Relaxed structures: NiAl2

Films of NiAl2 with (100) faces were cut to different thicknesses. Each has the bulk's composition, and bare surfaces. The in-plane lattice was held at the bulk's, and all atoms relaxed.

The (100) surface of NiAl2 (I4/mmm), 4.0 Å film, relaxed in r2SCAN:
12
Lattice="11.189 0 0 0 3.9968 0 0 0 14.9958" pbc="T T F"
Al 5.595 0 6.134
Ni 4.297 1.998 6.517
Ni 6.892 1.998 6.517
Al 0 0 6.613
Al 2.929 0 6.672
Al 8.26 0 6.672
Al 2.665 1.998 8.324
Al 8.524 1.998 8.324
Al 5.595 1.998 8.383
Ni 1.298 0 8.479
Ni 9.891 0 8.479
Al 0 1.998 8.861

The (100) surface of NiAl2 (I4/mmm), 4.0 Å film, relaxed in PBEsol:
12
Lattice="11.1855 0 0 0 3.9892 0 0 0 14.9958" pbc="T T F"
Al 5.593 0 6.15
Ni 4.295 1.995 6.521
Ni 6.891 1.995 6.521
Al 0 0 6.592
Al 2.91 0 6.651
Al 8.276 0 6.651
Al 2.683 1.995 8.345
Al 8.503 1.995 8.345
Al 5.593 1.995 8.404
Ni 1.298 0 8.475
Ni 9.887 0 8.475
Al 0 1.995 8.846

The (100) surface of NiAl2 (I4/mmm), 6.0 Å film, relaxed in r2SCAN:
18
Lattice="11.189 0 0 0 3.9968 0 0 0 16.9916" pbc="T T F"
Al 5.595 0 6.205
Al 0 0 6.529
Ni 4.305 1.998 6.568
Ni 6.884 1.998 6.568
Al 2.901 0 6.656
Al 8.288 0 6.656
Ni 1.324 0 8.496
Ni 9.865 0 8.496
Al 0 1.998 8.496
Al 2.79 1.998 8.496
Al 5.595 1.998 8.496
Al 8.399 1.998 8.496
Al 2.901 0 10.335
Al 8.288 0 10.335
Ni 4.305 1.998 10.424
Ni 6.884 1.998 10.424
Al 0 0 10.463
Al 5.595 0 10.787

The (100) surface of NiAl2 (I4/mmm), 6.0 Å film, relaxed in PBEsol:
18
Lattice="11.1855 0 0 0 3.9892 0 0 0 16.9916" pbc="T T F"
Al 5.593 0 6.211
Al 0 0 6.517
Al 2.889 0 6.643
Al 8.297 0 6.643
Ni 4.298 1.995 6.566
Ni 6.887 1.995 6.566
Ni 1.321 0 8.496
Ni 9.864 0 8.496
Al 0 1.995 8.496
Al 2.79 1.995 8.496
Al 5.593 1.995 8.496
Al 8.395 1.995 8.496
Al 2.889 0 10.349
Al 8.297 0 10.349
Ni 4.298 1.995 10.426
Ni 6.887 1.995 10.426
Al 0 0 10.474
Al 5.593 0 10.78

The (100) surface of NiAl2 (I4/mmm), 8.0 Å film, relaxed in r2SCAN:
24
Lattice="11.189 0 0 0 3.9968 0 0 0 18.9873" pbc="T T F"
Al 5.595 0 6.225
Al 0 0 6.511
Ni 4.283 1.998 6.545
Ni 6.906 1.998 6.545
Al 2.848 0 6.634
Al 8.341 0 6.634
Al 5.595 1.998 8.445
Ni 1.309 0 8.526
Ni 9.88 0 8.526
Al 0 1.998 8.549
Al 2.777 1.998 8.493
Al 8.412 1.998 8.493
Al 5.595 0 10.439
Al 0 0 10.543
Al 2.817 0 10.494
Al 8.372 0 10.494
Ni 4.286 1.998 10.461
Ni 6.904 1.998 10.461
Ni 1.312 0 12.442
Ni 9.877 0 12.442
Al 2.747 1.998 12.353
Al 8.442 1.998 12.353
Al 5.595 1.998 12.476
Al 0 1.998 12.762

The (100) surface of NiAl2 (I4/mmm), 8.0 Å film, relaxed in PBEsol:
24
Lattice="11.1855 0 0 0 3.9892 0 0 0 18.9873" pbc="T T F"
Al 5.593 0 6.243
Al 0 0 6.51
Ni 4.276 1.995 6.543
Ni 6.91 1.995 6.543
Al 2.847 0 6.629
Al 8.339 0 6.629
Al 5.593 1.995 8.445
Ni 1.314 0 8.527
Ni 9.872 0 8.527
Al 2.78 1.995 8.496
Al 8.405 1.995 8.496
Al 0 1.995 8.556
Al 5.593 0 10.432
Al 0 0 10.542
Al 2.813 0 10.491
Al 8.373 0 10.491
Ni 4.279 1.995 10.46
Ni 6.906 1.995 10.46
Ni 1.317 0 12.444
Ni 9.868 0 12.444
Al 2.746 1.995 12.359
Al 8.44 1.995 12.359
Al 5.593 1.995 12.477
Al 0 1.995 12.745

The (100) surface of NiAl2 (I4/mmm), 10.0 Å film, relaxed in r2SCAN:
30
Lattice="11.189 0 0 0 3.9968 0 0 0 20.9831" pbc="T T F"
Al 5.595 0 6.211
Al 0 0 6.526
Ni 4.297 1.998 6.552
Ni 6.892 1.998 6.552
Al 2.88 0 6.653
Al 8.309 0 6.653
Ni 1.32 0 8.506
Ni 9.869 0 8.506
Al 2.783 1.998 8.493
Al 5.595 1.998 8.459
Al 8.406 1.998 8.493
Al 0 1.998 8.59
Al 0 0 10.492
Al 2.82 0 10.492
Al 5.595 0 10.492
Al 8.369 0 10.492
Ni 4.292 1.998 10.492
Ni 6.897 1.998 10.492
Al 0 1.998 12.393
Ni 1.32 0 12.477
Ni 9.869 0 12.477
Al 2.783 1.998 12.49
Al 5.595 1.998 12.524
Al 8.406 1.998 12.49
Al 2.88 0 14.331
Al 8.309 0 14.331
Ni 4.297 1.998 14.431
Ni 6.892 1.998 14.431
Al 0 0 14.457
Al 5.595 0 14.773

The (100) surface of NiAl2 (I4/mmm), 10.0 Å film, relaxed in PBEsol:
30
Lattice="11.1855 0 0 0 3.9892 0 0 0 20.9831" pbc="T T F"
Al 5.593 0 6.232
Al 0 0 6.516
Al 2.872 0 6.647
Al 8.313 0 6.647
Ni 4.289 1.995 6.553
Ni 6.896 1.995 6.553
Ni 1.318 0 8.51
Ni 9.867 0 8.51
Al 2.783 1.995 8.499
Al 5.593 1.995 8.463
Al 8.402 1.995 8.499
Al 0 1.995 8.578
Al 0 0 10.492
Al 2.814 0 10.492
Al 5.593 0 10.492
Al 8.371 0 10.492
Ni 4.284 1.995 10.492
Ni 6.901 1.995 10.492
Al 0 1.995 12.406
Ni 1.318 0 12.473
Ni 9.867 0 12.473
Al 2.783 1.995 12.484
Al 5.593 1.995 12.52
Al 8.402 1.995 12.484
Al 2.872 0 14.336
Al 8.313 0 14.336
Ni 4.289 1.995 14.43
Ni 6.896 1.995 14.43
Al 0 0 14.467
Al 5.593 0 14.751
